Orthorhombic TmMnCu5 from first principles

The starting structure is that of CeAgCu5 (Pnma), with Ce replaced by Tm, and Ag replaced by Mn.

Method
VASP relaxed the atoms and the lattice in PBE, with PBE PAW potentials (Mn_pv, Cu, Tm_3), a 520 eV cutoff, Gaussian smearing of 0.1 eV and 3×6×3 k-points along the computed cell's own vectors. The spins are collinear and spin–orbit coupling is left out, so no moment has an orbital part. An atom's moment is the part within a sphere round it, so the atoms' moments needn't add up to the cell's. In a test, such moments on V to Ni lay typically 0.2 to 0.4 μB from measured ordered moments. In a test, a search of spin orders like the one below ended with antiparallel spins for three in four known antiferromagnets, and with parallel ones for seven in eight ferromagnets.

Computing times, on virtual CPUs of a shared server
Method | k-points | Work | Runs | Total CPU time
PBE (VASP) | 3×6×3 | 1 cell of 28 atoms, relaxed | 4 | 8.8 h
A total includes any relaxation, mostly from another method's geometry, and further runs for band edges, spin states, other properties or references, whose cells and meshes can differ.

The 4f electrons of Tm are frozen in the core, as in Tm³⁺, so no computed moment includes theirs. By Hund's rules the free ion has 7 μB, from spin and orbit together, and a crystal's field can lower that. The PBE formation energy is against the pure elements, each relaxed by the same method, and has no fitted corrections. In a test on known compounds, such values lay typically 0.05 eV per atom from measured enthalpies, and over 0.18 in one case of ten. It doesn't show whether the crystal is stable against other compounds.

Structure
The crystal is orthorhombic, Pnma (No. 62), with a = 8.093 Å, b = 4.967 Å, c = 10.203 Å. These and the sites are of the conventional cell, and the computed one has 28 atoms.

Element | Site | Position | Spin moment in PBE, without the 4f electrons of Tm (μB)
Mn | 4c | 0.1446, 1/4, 0.1440 | 3.68
Cu | 4c | 0.1862, 3/4, 0.2491 | 0.02
Cu | 4c | 0.0550, 1/4, 0.9077 | 0.03
Cu | 4c | 0.0949, 3/4, 0.4818 | 0.01
Cu | 8d | 0.4334, 0.0061, 0.1920 | 0.03
Tm | 4c | 0.2560, 1/4, 0.4398 | −0.07

Results
Net spin moment of the 28-atom cell, without the 4f electrons of Tm: PBE gives 15.56 μB
Formation energy: PBE gives −0.095 eV/atom
Volume: PBE gives 14.65 Å³ per atom

In PBE the state given has parallel spins, and no gap or one of under 0.1 eV. Its spins started with sizes of 4 μB on Mn. The crystal was first relaxed from a start with parallel spins, and two other patterns of signs were then tried at that geometry. The first state is the one given. The nearest other had antiparallel spins that cancel, and lay 18 meV per atom of Mn above it. An order that wasn't tried may lie lower. The relaxation kept the symmetry of the atoms and their starting spins. Any distortions of under 0.02 Å were then averaged out.